Relaxed structures: InGaZnO4

One point defect at a time was put into InGaZnO4: O vacancy (next to 3 In and 1 Zn); In-on-Ga antisite; Zn-on-In antisite. The perfect cell has 28 atoms. Its lattice was held, and the atoms relaxed.

A neutral In-on-Ga antisite in InGaZnO4 (R3m), 28-atom cell, relaxed in PBE (VASP):
{"group": "R3m", "cell": {"a": 6.721, "c": 26.152}, "sites": [["Ga", "9b", 0.1669, 0.3339, 0.5467], ["In", "3a", 0, 0, 0.2121], ["In", "3a", 0, 0, 0.998], ["In", "9b", 0.1675, 0.335, 0.3311], ["O", "3a", 0, 0, 0.1306], ["O", "3a", 0, 0, 0.2926], ["O", "3a", 0, 0, 0.7048], ["O", "3a", 0, 0, 0.8791], ["O", "9b", 0.1671, 0.3341, 0.038], ["O", "9b", 0.1679, 0.3358, 0.6228], ["O", "9b", 0.168, 0.336, 0.4695], ["O", "9b", 0.1775, 0.355, 0.2121], ["Zn", "3a", 0, 0, 0.7811], ["Zn", "9b", 0.1695, 0.3391, 0.1136]]}

A neutral Zn-on-In antisite in InGaZnO4 (R3m), 28-atom cell, spin-polarized, relaxed in PBE (VASP):
{"group": "R3m", "cell": {"a": 6.721, "c": 26.152}, "sites": [["Ga", "3a", 0, 0, 0.2138], ["Ga", "9b", 0.1673, 0.3346, 0.5474], ["In", "9b", 0.1671, 0.3342, 0.3302], ["O", "3a", 0, 0, 0.1372], ["O", "3a", 0, 0, 0.289], ["O", "3a", 0, 0, 0.7049], ["O", "3a", 0, 0, 0.8764], ["O", "9b", 0.0024, 0.5012, 0.1363], ["O", "9b", 0.0046, 0.5023, 0.7043], ["O", "9b", 0.167, 0.334, 0.2124], ["O", "9b", 0.1703, 0.3406, 0.6228], ["Zn", "3a", 0, 0, 0.7817], ["Zn", "3a", 0, 0, 0.9963], ["Zn", "9b", 0.0014, 0.5007, 0.7801]]}
